Relaxed structures: TiW2

Films of TiW2 with (001) faces were cut to different thicknesses. Each has the bulk's composition, and bare surfaces. Indices refer to the conventional cell of the ordered crystal (Fmmm). On the cubic axes of the simpler crystal in which Ti and W aren't told apart, (001) is of the type {110}. The in-plane lattice was held at the bulk's, and all atoms relaxed.

The (001) surface of TiW2 (Fmmm), 6.7 Å film, relaxed in PBEsol (Quantum ESPRESSO):
3
Lattice="2.7387 0 0 -0.9406 2.572 0 0 0 17.4742" pbc="T T F"
W 0 0 6.567
Ti 0.899 1.286 8.737
W 0 0 10.907

The (001) surface of TiW2 (Fmmm), 13.3 Å film, relaxed in PBEsol (Quantum ESPRESSO):
6
Lattice="2.7387 0 0 -0.9406 2.572 0 0 0 24.1482" pbc="T T F"
W 0 0 6.586
Ti 0.899 1.286 8.721
W 0 0 10.975
W 0.899 1.286 13.173
Ti 0 0 15.427
W 0.899 1.286 17.562

The (001) surface of TiW2 (Fmmm), 20.0 Å film, relaxed in PBEsol (Quantum ESPRESSO):
9
Lattice="2.7387 0 0 -0.9406 2.572 0 0 0 30.8223" pbc="T T F"
W 0 0 6.586
Ti 0.899 1.286 8.721
W 0 0 10.972
W 0.899 1.286 13.17
Ti 0 0 15.411
W 0.899 1.286 17.652
W 0 0 19.851
Ti 0.899 1.286 22.101
W 0 0 24.236
